Relaxed structures: CsRbHCl

Biaxial strain was applied to CsRbHCl in the (0001) plane. Positive strain is tensile. The atoms and the rest of the lattice relaxed, so that the only stress is the imposed one.

CsRbHCl (R3m), relaxed in WC (Quantum ESPRESSO):
{"group": "R3m", "cell": {"a": 4.529, "c": 22.5}, "sites": [["Cl", "3a", 0, 0, 0.7622], ["Cs", "3a", 0, 0, 0.9997], ["H", "3a", 0, 0, 0.2533], ["Rb", "3a", 0, 0, 0.5146]]}

CsRbHCl (R3m), relaxed in MS-PBEl (VASP):
{"group": "R3m", "cell": {"a": 4.748, "c": 23.458}, "sites": [["Cl", "3a", 0, 0, 0.7623], ["Cs", "3a", 0, 0, 0.0006], ["H", "3a", 0, 0, 0.2538], ["Rb", "3a", 0, 0, 0.5131]]}

CsRbHCl (R3m), relaxed in LC-ωPBE (our DFT code):
{"group": "R3m", "cell": {"a": 4.612, "c": 22.875}, "sites": [["Cl", "3a", 0, 0, 0.2376], ["Cs", "3a", 0, 0, 0.9999], ["H", "3a", 0, 0, 0.7468], ["Rb", "3a", 0, 0, 0.4859]]}

CsRbHCl (R3m), relaxed in LDA (SIESTA):
{"group": "R3m", "cell": {"a": 4.427, "c": 22.032}, "sites": [["Cl", "3a", 0, 0, 0.7625], ["Cs", "3a", 0, 0, 0.9994], ["H", "3a", 0, 0, 0.2528], ["Rb", "3a", 0, 0, 0.5151]]}

CsRbHCl (R3m), -0.8% biaxial strain in the (0001) plane, relaxed in HSE06 (our DFT code):
{"group": "R3m", "cell": {"a": 4.59, "c": 23.053}, "sites": [["Cl", "3a", 0, 0, 0.7624], ["Cs", "3a", 0, 0, 0], ["H", "3a", 0, 0, 0.2534], ["Rb", "3a", 0, 0, 0.514]]}

CsRbHCl (R3m), -0.8% biaxial strain in the (0001) plane, relaxed in PBEsol (our DFT code):
{"group": "R3m", "cell": {"a": 4.496, "c": 22.662}, "sites": [["Cl", "3a", 0, 0, 0.7622], ["Cs", "3a", 0, 0, 0.9998], ["H", "3a", 0, 0, 0.2532], ["Rb", "3a", 0, 0, 0.5145]]}

CsRbHCl (R3m), -0.8% biaxial strain in the (0001) plane, relaxed in r2SCAN (our DFT code):
{"group": "R3m", "cell": {"a": 4.558, "c": 23.009}, "sites": [["Cl", "3a", 0, 0, 0.2372], ["Cs", "3a", 0, 0, 0.0002], ["H", "3a", 0, 0, 0.7472], ["Rb", "3a", 0, 0, 0.4855]]}

CsRbHCl (R3m), -0.8% biaxial strain in the (0001) plane, relaxed in WC (Quantum ESPRESSO):
{"group": "R3m", "cell": {"a": 4.492, "c": 22.652}, "sites": [["Cl", "3a", 0, 0, 0.7621], ["Cs", "3a", 0, 0, 0.9996], ["H", "3a", 0, 0, 0.2533], ["Rb", "3a", 0, 0, 0.5147]]}

CsRbHCl (R3m), -0.8% biaxial strain in the (0001) plane, relaxed in MS-PBEl (VASP):
{"group": "R3m", "cell": {"a": 4.709, "c": 23.587}, "sites": [["Cl", "3a", 0, 0, 0.7623], ["Cs", "3a", 0, 0, 0.0005], ["H", "3a", 0, 0, 0.2538], ["Rb", "3a", 0, 0, 0.5133]]}

CsRbHCl (R3m), -0.8% biaxial strain in the (0001) plane, relaxed in LC-ωPBE (our DFT code):
{"group": "R3m", "cell": {"a": 4.575, "c": 23.027}, "sites": [["Cl", "3a", 0, 0, 0.2376], ["Cs", "3a", 0, 0, 0], ["H", "3a", 0, 0, 0.7468], ["Rb", "3a", 0, 0, 0.4858]]}

CsRbHCl (R3m), -0.8% biaxial strain in the (0001) plane, relaxed in LDA (SIESTA):
{"group": "R3m", "cell": {"a": 4.392, "c": 22.205}, "sites": [["Cl", "3a", 0, 0, 0.7624], ["Cs", "3a", 0, 0, 0.9994], ["H", "3a", 0, 0, 0.2528], ["Rb", "3a", 0, 0, 0.5152]]}

CsRbHCl (R3m), +0.8% biaxial strain in the (0001) plane, relaxed in HSE06 (our DFT code):
{"group": "R3m", "cell": {"a": 4.664, "c": 22.763}, "sites": [["Cl", "3a", 0, 0, 0.2375], ["Cs", "3a", 0, 0, 0.9999], ["H", "3a", 0, 0, 0.7465], ["Rb", "3a", 0, 0, 0.4863]]}

CsRbHCl (R3m), +0.8% biaxial strain in the (0001) plane, relaxed in PBEsol (our DFT code):
{"group": "R3m", "cell": {"a": 4.569, "c": 22.352}, "sites": [["Cl", "3a", 0, 0, 0.2377], ["Cs", "3a", 0, 0, 0], ["H", "3a", 0, 0, 0.7467], ["Rb", "3a", 0, 0, 0.4858]]}

CsRbHCl (R3m), +0.8% biaxial strain in the (0001) plane, relaxed in r2SCAN (our DFT code):
{"group": "R3m", "cell": {"a": 4.632, "c": 22.678}, "sites": [["Cl", "3a", 0, 0, 0.7629], ["Cs", "3a", 0, 0, 0.9998], ["H", "3a", 0, 0, 0.2529], ["Rb", "3a", 0, 0, 0.5142]]}

CsRbHCl (R3m), +0.8% biaxial strain in the (0001) plane, relaxed in WC (Quantum ESPRESSO):
{"group": "R3m", "cell": {"a": 4.565, "c": 22.349}, "sites": [["Cl", "3a", 0, 0, 0.7622], ["Cs", "3a", 0, 0, 0.9998], ["H", "3a", 0, 0, 0.2534], ["Rb", "3a", 0, 0, 0.5144]]}

CsRbHCl (R3m), +0.8% biaxial strain in the (0001) plane, relaxed in MS-PBEl (VASP):
{"group": "R3m", "cell": {"a": 4.785, "c": 23.325}, "sites": [["Cl", "3a", 0, 0, 0.2376], ["Cs", "3a", 0, 0, 0.9993], ["H", "3a", 0, 0, 0.7461], ["Rb", "3a", 0, 0, 0.4871]]}

CsRbHCl (R3m), +0.8% biaxial strain in the (0001) plane, relaxed in LC-ωPBE (our DFT code):
{"group": "R3m", "cell": {"a": 4.649, "c": 22.718}, "sites": [["Cl", "3a", 0, 0, 0.7625], ["Cs", "3a", 0, 0, 0.0001], ["H", "3a", 0, 0, 0.2533], ["Rb", "3a", 0, 0, 0.5139]]}

CsRbHCl (R3m), +0.8% biaxial strain in the (0001) plane, relaxed in LDA (SIESTA):
{"group": "R3m", "cell": {"a": 4.463, "c": 21.848}, "sites": [["Cl", "3a", 0, 0, 0.2374], ["Cs", "3a", 0, 0, 0.0006], ["H", "3a", 0, 0, 0.7472], ["Rb", "3a", 0, 0, 0.485]]}

CsRbHCl (R3m), +1.6% biaxial strain in the (0001) plane, relaxed in HSE06 (our DFT code):
{"group": "R3m", "cell": {"a": 4.701, "c": 22.614}, "sites": [["Cl", "3a", 0, 0, 0.2375], ["Cs", "3a", 0, 0, 0.9998], ["H", "3a", 0, 0, 0.7464], ["Rb", "3a", 0, 0, 0.4865]]}

CsRbHCl (R3m), +1.6% biaxial strain in the (0001) plane, relaxed in PBEsol (our DFT code):
{"group": "R3m", "cell": {"a": 4.605, "c": 22.191}, "sites": [["Cl", "3a", 0, 0, 0.7624], ["Cs", "3a", 0, 0, 0], ["H", "3a", 0, 0, 0.2533], ["Rb", "3a", 0, 0, 0.5141]]}

CsRbHCl (R3m), +1.6% biaxial strain in the (0001) plane, relaxed in r2SCAN (our DFT code):
{"group": "R3m", "cell": {"a": 4.669, "c": 22.505}, "sites": [["Cl", "3a", 0, 0, 0.7629], ["Cs", "3a", 0, 0, 0.9999], ["H", "3a", 0, 0, 0.253], ["Rb", "3a", 0, 0, 0.5141]]}

CsRbHCl (R3m), +1.6% biaxial strain in the (0001) plane, relaxed in WC (Quantum ESPRESSO):
{"group": "R3m", "cell": {"a": 4.601, "c": 22.192}, "sites": [["Cl", "3a", 0, 0, 0.2378], ["Cs", "3a", 0, 0, 0.0002], ["H", "3a", 0, 0, 0.7465], ["Rb", "3a", 0, 0, 0.4857]]}

CsRbHCl (R3m), +1.6% biaxial strain in the (0001) plane, relaxed in MS-PBEl (VASP):
{"group": "R3m", "cell": {"a": 4.823, "c": 23.192}, "sites": [["Cl", "3a", 0, 0, 0.2376], ["Cs", "3a", 0, 0, 0.9992], ["H", "3a", 0, 0, 0.746], ["Rb", "3a", 0, 0, 0.4873]]}

CsRbHCl (R3m), +1.6% biaxial strain in the (0001) plane, relaxed in LC-ωPBE (our DFT code):
{"group": "R3m", "cell": {"a": 4.686, "c": 22.557}, "sites": [["Cl", "3a", 0, 0, 0.2375], ["Cs", "3a", 0, 0, 0.9999], ["H", "3a", 0, 0, 0.7466], ["Rb", "3a", 0, 0, 0.4862]]}

CsRbHCl (R3m), +1.6% biaxial strain in the (0001) plane, relaxed in LDA (SIESTA):
{"group": "R3m", "cell": {"a": 4.499, "c": 21.66}, "sites": [["Cl", "3a", 0, 0, 0.2373], ["Cs", "3a", 0, 0, 0.0005], ["H", "3a", 0, 0, 0.7472], ["Rb", "3a", 0, 0, 0.4851]]}

CsRbHCl (R3m), +1.6% biaxial strain in the (0001) plane, other dimensions held, relaxed in HSE06 (our DFT code):
{"group": "R3m", "cell": {"a": 4.701, "c": 22.911}, "sites": [["Cl", "3a", 0, 0, 0.2376], ["Cs", "3a", 0, 0, 0.9995], ["H", "3a", 0, 0, 0.7463], ["Rb", "3a", 0, 0, 0.4868]]}

CsRbHCl (R3m), +1.6% biaxial strain in the (0001) plane, other dimensions held, relaxed in PBEsol (our DFT code):
{"group": "R3m", "cell": {"a": 4.605, "c": 22.509}, "sites": [["Cl", "3a", 0, 0, 0.7622], ["Cs", "3a", 0, 0, 0.0004], ["H", "3a", 0, 0, 0.2534], ["Rb", "3a", 0, 0, 0.5137]]}

CsRbHCl (R3m), +1.6% biaxial strain in the (0001) plane, other dimensions held, relaxed in r2SCAN (our DFT code):
{"group": "R3m", "cell": {"a": 4.669, "c": 22.845}, "sites": [["Cl", "3a", 0, 0, 0.7628], ["Cs", "3a", 0, 0, 0.0003], ["H", "3a", 0, 0, 0.2531], ["Rb", "3a", 0, 0, 0.5136]]}

CsRbHCl (R3m), +1.6% biaxial strain in the (0001) plane, other dimensions held, relaxed in WC (Quantum ESPRESSO):
{"group": "R3m", "cell": {"a": 4.601, "c": 22.501}, "sites": [["Cl", "3a", 0, 0, 0.2379], ["Cs", "3a", 0, 0, 0.9998], ["H", "3a", 0, 0, 0.7464], ["Rb", "3a", 0, 0, 0.4861]]}

CsRbHCl (R3m), +1.6% biaxial strain in the (0001) plane, other dimensions held, relaxed in MS-PBEl (VASP):
{"group": "R3m", "cell": {"a": 4.823, "c": 23.463}, "sites": [["Cl", "3a", 0, 0, 0.2377], ["Cs", "3a", 0, 0, 0.999], ["H", "3a", 0, 0, 0.7459], ["Rb", "3a", 0, 0, 0.4876]]}

CsRbHCl (R3m), +1.6% biaxial strain in the (0001) plane, other dimensions held, relaxed in LC-ωPBE (our DFT code):
{"group": "R3m", "cell": {"a": 4.686, "c": 22.873}, "sites": [["Cl", "3a", 0, 0, 0.2376], ["Cs", "3a", 0, 0, 0.9995], ["H", "3a", 0, 0, 0.7465], ["Rb", "3a", 0, 0, 0.4866]]}

CsRbHCl (R3m), +1.6% biaxial strain in the (0001) plane, other dimensions held, relaxed in LDA (SIESTA):
{"group": "R3m", "cell": {"a": 4.499, "c": 22.029}, "sites": [["Cl", "3a", 0, 0, 0.2376], ["Cs", "3a", 0, 0, 0], ["H", "3a", 0, 0, 0.747], ["Rb", "3a", 0, 0, 0.4857]]}
